Relaxed structures: Hf2S2SeTe

Biaxial strain was applied to a sheet of Hf2S2SeTe in its plane. Positive strain is tensile. Only the atoms relaxed in the strained cells.

A sheet of Hf2S2SeTe, -2.4% biaxial strain in its plane, relaxed in PBEsol (Quantum ESPRESSO):
6
Lattice="3.6006 0 0 0 6.2506 0 0 0 16.2894" pbc="T T F"
Te 1.8 4.177 6.447
Se 0 1.034 6.755
Hf 1.8 0.026 8.405
Hf 0 3.102 8.41
S 1.8 2.095 9.811
S 0 5.192 9.786

A sheet of Hf2S2SeTe, -1.2% biaxial strain in its plane, relaxed in PBEsol (Quantum ESPRESSO):
6
Lattice="3.6448 0 0 0 6.3275 0 0 0 16.2894" pbc="T T F"
Te 1.822 4.23 6.472
Se 0 1.048 6.776
Hf 1.822 0.024 8.405
Hf 0 3.138 8.41
S 1.822 2.122 9.788
S 0 5.256 9.763

A sheet of Hf2S2SeTe, +1.2% biaxial strain in its plane, relaxed in PBEsol (Quantum ESPRESSO):
6
Lattice="3.7334 0 0 0 6.4812 0 0 0 16.2894" pbc="T T F"
Te 1.867 4.331 6.516
Se 0 1.074 6.816
Hf 1.867 0.025 8.408
Hf 0 3.214 8.41
S 1.867 2.175 9.744
S 0 5.384 9.719

A sheet of Hf2S2SeTe, +2.4% biaxial strain in its plane, relaxed in PBEsol (Quantum ESPRESSO):
6
Lattice="3.7776 0 0 0 6.558 0 0 0 16.2894" pbc="T T F"
Te 1.889 4.383 6.538
Se 0 1.086 6.837
Hf 1.889 0.026 8.41
Hf 0 3.251 8.41
S 1.889 2.202 9.722
S 0 5.447 9.696
